Relaxed structures: Ge3Sb2Se2Te4

One point defect at a time was put into Ge3Sb2Se2Te4: Ge vacancy (site 1 of 3); Se-on-Ge antisite (site 2 of 3); Se-on-Sb antisite (site 2 of 2). The perfect cell has 33 atoms. Its lattice was held, and the atoms relaxed.

Ge3Sb2Se2Te4 (Cm), relaxed in r2SCAN+rVV10:
{"group": "Cm", "cell": {"a": 7.115, "b": 4.108, "c": 21.106, "beta": 96.45}, "sites": [["Ge", "2a", 0.1481, 0.5, 0.9445], ["Ge", "2a", 0.2299, 0.5, 0.1889], ["Ge", "2a", 0.4554, 0, 0.3659], ["Sb", "2a", 0.1857, 0, 0.5573], ["Sb", "2a", 0.418, 0.5, 0.7546], ["Se", "2a", 0.0001, 0, 0.0003], ["Se", "2a", 0.3779, 0, 0.1332], ["Te", "2a", 0.0516, 0.5, 0.6551], ["Te", "2a", 0.0989, 0, 0.2965], ["Te", "2a", 0.2798, 0, 0.8397], ["Te", "2a", 0.3237, 0.5, 0.4711]]}

Ge3Sb2Se2Te4 (Cm), relaxed in rVV10:
{"group": "Cm", "cell": {"a": 7.294, "b": 4.211, "c": 21.415, "beta": 96.52}, "sites": [["Ge", "2a", 0.0453, 0.5, 0.6361], ["Ge", "2a", 0.2724, 0, 0.8173], ["Ge", "2a", 0.3502, 0, 0.0505], ["Sb", "2a", 0.0813, 0, 0.2439], ["Sb", "2a", 0.3139, 0.5, 0.4415], ["Se", "2a", 0.1244, 0.5, 0.8736], ["Se", "2a", 0.4981, 0.5, 0.9942], ["Te", "2a", 0.1757, 0, 0.527], ["Te", "2a", 0.2199, 0.5, 0.1595], ["Te", "2a", 0.4018, 0.5, 0.7056], ["Te", "2a", 0.448, 0, 0.3439]]}

A neutral Ge vacancy (site 1 of 3) in Ge3Sb2Se2Te4 (Cm), 33-atom cell, relaxed in r2SCAN+rVV10:
32
Lattice="6.1616 -3.5574 0 6.1616 3.5574 0 -2.0539 1.1858 20.9722" pbc="T T T"
Se 4.107 0.004 0.083
Se 8.223 -0.004 0.082
Se 6.158 3.556 0.083
Se 2.064 -1.19 2.83
Se 6.171 -1.192 2.83
Se 4.102 2.375 2.839
Ge 4.117 -2.345 4.069
Ge 2.035 1.164 4.069
Ge 6.207 1.16 4.08
Te 4.104 0.028 6.236
Te 8.226 -0.006 6.226
Te 6.136 3.546 6.236
Ge 2.052 -1.183 7.532
Ge 6.158 -1.185 7.532
Te 2.054 1.19 9.827
Te 6.156 1.189 9.828
Te 10.266 1.183 9.827
Sb 0.002 0.004 11.61
Sb 4.105 -0.004 11.61
Sb 8.208 0.004 11.611
Te 2.052 -1.184 13.737
Te 6.159 -1.185 13.737
Te 4.106 2.372 13.741
Sb 4.107 -2.371 15.784
Sb 2.052 1.186 15.784
Sb 6.159 1.187 15.784
Te 4.106 0.006 17.594
Te 8.218 -0.001 17.598
Te 6.156 3.556 17.594
Ge 6.167 -1.184 19.862
Ge 4.104 2.374 19.859
Ge 8.217 2.366 19.862

A neutral Ge vacancy (site 1 of 3) in Ge3Sb2Se2Te4 (Cm), 33-atom cell, relaxed in rVV10:
32
Lattice="6.3172 -3.6472 0 6.3172 3.6472 0 -2.1057 1.2157 21.2762" pbc="T T T"
Se 4.211 0.004 0.186
Se 8.432 -0.005 0.186
Se 6.313 3.645 0.186
Se 6.322 -1.218 2.756
Se 4.213 2.431 2.784
Se 8.427 2.428 2.756
Ge 4.218 -2.4 4.017
Ge 2.081 1.195 4.017
Ge 6.356 1.193 4.021
Te 8.473 -0.029 6.322
Te 4.208 0.071 6.329
Te 6.254 3.615 6.329
Ge 2.103 -1.213 7.608
Ge 6.314 -1.214 7.608
Te 2.115 1.223 9.982
Te 6.305 1.223 9.983
Te 10.527 1.204 9.982
Sb 0.009 0.007 11.778
Sb 4.21 -0.011 11.778
Sb 8.412 0.007 11.78
Te 4.21 2.432 13.95
Te 2.104 -1.215 13.95
Te 6.316 -1.215 13.95
Sb 4.211 -2.432 16.023
Sb 2.106 1.216 16.023
Sb 6.315 1.217 16.023
Te 4.211 0.003 17.85
Te 8.424 -0.001 17.852
Te 6.314 3.646 17.85
Ge 4.209 2.433 20.249
Ge 6.322 -1.215 20.25
Ge 8.425 2.427 20.25

A neutral Se-on-Ge antisite (site 2 of 3) in Ge3Sb2Se2Te4 (Cm), 33-atom cell, relaxed in r2SCAN+rVV10:
33
Lattice="6.1616 -3.5574 0 6.1616 3.5574 0 -2.0539 1.1858 20.9722" pbc="T T T"
Se 4.111 0.014 0.019
Se 8.182 0.014 0.014
Se 6.147 3.539 0.017
Se 6.147 -1.434 2.789
Se 2.258 -1.058 2.789
Se 3.872 2.502 2.788
Se 6.156 1.193 3.138
Ge 2.039 1.192 4.125
Ge 10.257 1.185 4.125
Te 4.099 0.007 6.284
Te 8.199 0.007 6.281
Te 6.149 3.557 6.281
Ge 2.061 -1.17 7.737
Ge 6.15 -1.204 7.737
Ge 4.075 2.388 7.737
Te 2.042 1.19 9.901
Te 6.147 1.19 9.924
Te 10.257 1.19 9.901
Sb 4.094 0.004 11.717
Sb 8.203 0.004 11.713
Sb 6.149 3.562 11.714
Te 6.149 -1.178 13.767
Te 4.097 2.375 13.763
Te 8.199 2.374 13.767
Sb 2.04 1.189 15.848
Sb 6.149 1.189 15.839
Sb 10.256 1.191 15.848
Te 4.094 0.004 17.632
Te 8.202 0.004 17.632
Te 6.148 3.561 17.632
Ge 6.148 -1.184 19.827
Ge 4.092 2.375 19.811
Ge 8.201 2.376 19.827

A neutral Se-on-Ge antisite (site 2 of 3) in Ge3Sb2Se2Te4 (Cm), 33-atom cell, relaxed in rVV10:
33
Lattice="6.3172 -3.6472 0 6.3172 3.6472 0 -2.1057 1.2157 21.2762" pbc="T T T"
Se 4.199 0.006 0.124
Se 8.409 0.005 0.123
Se 6.303 3.65 0.125
Se 6.303 -1.432 2.713
Se 2.284 -1.102 2.71
Se 4.006 2.545 2.712
Se 6.304 1.217 3.162
Ge 2.093 1.219 4.055
Ge 10.513 1.219 4.055
Te 4.202 0.007 6.32
Te 8.403 0.007 6.319
Te 6.303 3.645 6.319
Ge 2.111 -1.201 7.794
Ge 6.303 -1.236 7.794
Ge 4.177 2.447 7.794
Te 2.092 1.22 10.087
Te 6.303 1.22 10.1
Te 10.515 1.22 10.087
Sb 4.199 0.004 11.906
Sb 8.408 0.005 11.904
Sb 6.304 3.65 11.906
Te 6.304 -1.21 13.985
Te 4.2 2.435 13.986
Te 8.408 2.435 13.984
Sb 2.09 1.219 16.102
Sb 6.305 1.219 16.094
Sb 10.515 1.222 16.102
Te 4.198 0.008 17.895
Te 8.413 0.002 17.896
Te 6.301 3.649 17.895
Ge 6.304 -1.211 20.205
Ge 4.197 2.437 20.219
Ge 8.41 2.436 20.205

A neutral Se-on-Sb antisite (site 2 of 2) in Ge3Sb2Se2Te4 (Cm), 33-atom cell, relaxed in r2SCAN+rVV10:
33
Lattice="6.1616 -3.5574 0 6.1616 3.5574 0 -2.0539 1.1858 20.9722" pbc="T T T"
Se 0.173 -0.1 0.047
Se 4.259 -0.071 0.089
Se 8.353 -0.095 0.089
Se 2.025 -1.169 2.736
Se 6.143 -1.17 2.739
Se 4.085 2.379 2.739
Ge 4.107 -2.371 3.937
Ge 2.017 1.183 3.92
Ge 6.146 1.219 3.92
Te 4.022 0.045 6.153
Te -0.112 0.064 6.171
Te 8.133 0.052 6.153
Ge 6.08 -1.115 7.612
Ge 4.006 2.407 7.612
Ge 2.029 -1.172 7.658
Te 3.989 -2.303 9.586
Te 1.827 1.199 9.84
Te 6.036 1.376 9.84
Sb 3.995 0.015 11.33
Sb 8.146 0.09 11.33
Se -0.325 0.188 12.317
Te 6.231 -1.221 13.788
Te 4.173 2.33 13.788
Te 2.137 -1.234 13.965
Sb 4.096 -2.365 15.755
Sb 2.1 1.111 15.926
Sb 6.25 1.184 15.926
Te 0.103 -0.059 17.691
Te 4.216 -0.085 17.69
Te 8.344 -0.051 17.69
Ge 2.205 -1.273 19.842
Ge 0.164 2.309 19.864
Ge 4.244 2.261 19.864

A neutral Se-on-Sb antisite (site 2 of 2) in Ge3Sb2Se2Te4 (Cm), 33-atom cell, relaxed in rVV10:
33
Lattice="6.3172 -3.6472 0 6.3172 3.6472 0 -2.1057 1.2157 21.2762" pbc="T T T"
Se 0.102 -0.059 0.126
Se 8.498 -0.057 0.15
Se 4.299 -0.037 0.15
Se 2.053 -1.185 2.71
Se 6.277 -1.186 2.704
Se 4.166 2.451 2.704
Ge 4.185 -2.416 3.923
Ge 2.06 1.232 3.91
Ge 6.28 1.247 3.91
Te -0.156 0.09 6.299
Te 4.1 0.069 6.267
Te 8.307 0.062 6.267
Ge 2.071 -1.196 7.814
Ge 6.205 -1.138 7.759
Ge 4.088 2.49 7.759
Te 4.039 -2.332 9.838
Te 1.901 1.226 10.137
Te 6.206 1.388 10.137
Sb 4.158 -0.032 11.735
Sb 8.424 0.062 11.735
Se -0.028 0.016 12.094
Te 6.388 -1.328 13.838
Te 4.344 2.426 13.838
Te 2.218 -1.281 14.116
Sb 4.244 -2.45 15.896
Sb 2.202 1.138 16.129
Sb 6.432 1.171 16.129
Te 0.136 -0.078 17.876
Te 4.327 -0.097 17.886
Te 8.564 -0.052 17.886
Ge 2.187 -1.263 20.2
Ge 6.407 -1.256 20.215
Ge 4.292 2.373 20.215
